Pb6S3Se2Te (P4/mmm)

The starting structure is that of Pb2SSe (P4/mmm), with 1/3 of the Se replaced by Te in one ordered arrangement.

How was it computed?
The geometry is from PBE (VASP, 450 eV cutoff) under symmetry constraints. Single-point runs followed with the hybrid HSE06@PBE (GPAW). Values from the machine-learned potential MACE-MPA-0 follow a separate relaxation.

Computing times, on virtual CPUs of a shared server
Method | k-points | One run
PBE (VASP) | 5×5×1 | not given
HSE06@PBE (GPAW) | 3×3×1 | 74 s on 4 CPUs
MACE-MPA-0 | n/a | under 1 s on 1 CPU
One run is the wall time to compute the 12-atom cell from scratch, at fixed geometry with those k-points, plus any analysis of its bands, orbitals and charges, which differs between methods.

A machine-learned potential finds that this structure, once disturbed, distorts and gains at least 9 meV per atom. Spin-orbit coupling is left out of the properties listed below, though the crystal holds Pb and Te. The formation energy's elemental references include the S8 molecule.

Where are the atoms?
{"space_group": "P4/mmm (No. 123)", "abc_angstrom": [4.395, 4.395, 18.356], "angles": [90, 90, 90], "sites": [["S", "2g", 0, 0, 0.1693], ["S", "1b", 0, 0, 0.5], ["Se", "2h", 0.5, 0.5, 0.336], ["Te", "1c", 0.5, 0.5, 0], ["Pb", "1a", 0, 0, 0], ["Pb", "2h", 0.5, 0.5, 0.1726], ["Pb", "2g", 0, 0, 0.3345], ["Pb", "1d", 0.5, 0.5, 0.5]]}

What is known of its stability?
The polar vibrations of monochalcogenides of Ge, Sn or Pb are sensitive to the pseudopotential, the basis and, with a narrow gap or none, the k-mesh. Under one functional, two programs can differ on them by tens of cm⁻¹, and even on whether the cell is stable, so a difference between methods needn't come from the functional. At 0 K, PBE finds it unstable, with imaginary vibration at the zone centre (down to 55i cm⁻¹).

What does the calculation predict?
Property | Method and value
Band gap (eV) | PBE gives 0.22, HSE06@PBE gives 0.42
Formation energy (eV/atom) | PBE gives −0.508, MACE-MPA-0 gives −0.500
Volume per atom (Å³) | PBE gives 29.54, MACE-MPA-0 gives 29.82
Highest TO phonon at Γ (cm⁻¹) | PBE gives 188, MACE-MPA-0 gives 203

The PBE gap is so narrow that the bands may be crossed or inverted.